Relaxed structures: SrAgAs

The crystal structure of SrAgAs was changed from P-6m2 to I41md, P63/mmc or Immm. The composition was held, and the atoms and the lattice relaxed within each structure's symmetry.

SrAgAs (I41md), relaxed in PBEsol:
{"group": "I4_1md", "cell": {"a": 4.37, "c": 15.498}, "sites": [["Ag", "4a", 0, 0, 0.3331], ["As", "4a", 0, 0, 0.1676], ["Sr", "4a", 0, 0, 0.7494]]}

SrAgAs (I41md), relaxed in HSE06:
{"group": "I4_1md", "cell": {"a": 4.43, "c": 15.725}, "sites": [["Ag", "4a", 0, 0, 0.3332], ["As", "4a", 0, 0, 0.1677], ["Sr", "4a", 0, 0, 0.7492]]}

SrAgAs (P63/mmc), relaxed in r2SCAN:
{"group": "P6_3/mmc", "cell": {"a": 4.537, "c": 8.381}, "sites": [["Ag", "2c", "1/3", "2/3", 0.25], ["As", "2d", "1/3", "2/3", 0.75], ["Sr", "2a", 0, 0, 0]]}

SrAgAs (P63/mmc), relaxed in HSE06:
{"group": "P6_3/mmc", "cell": {"a": 4.548, "c": 8.396}, "sites": [["Ag", "2c", "1/3", "2/3", 0.25], ["As", "2d", "1/3", "2/3", 0.75], ["Sr", "2a", 0, 0, 0]]}

SrAgAs (Immm), relaxed in PBEsol:
{"group": "Immm", "cell": {"a": 4.459, "b": 7.876, "c": 8.34}, "sites": [["Ag", "4g", 0, 0.3293, 0], ["As", "4h", 0, 0.3365, 0.5], ["Sr", "4i", 0, 0, 0.2507]]}

SrAgAs (Immm), relaxed in HSE06:
{"group": "Immm", "cell": {"a": 4.518, "b": 7.999, "c": 8.462}, "sites": [["Ag", "4g", 0, 0.3291, 0], ["As", "4h", 0, 0.3403, 0.5], ["Sr", "4i", 0, 0, 0.2494]]}
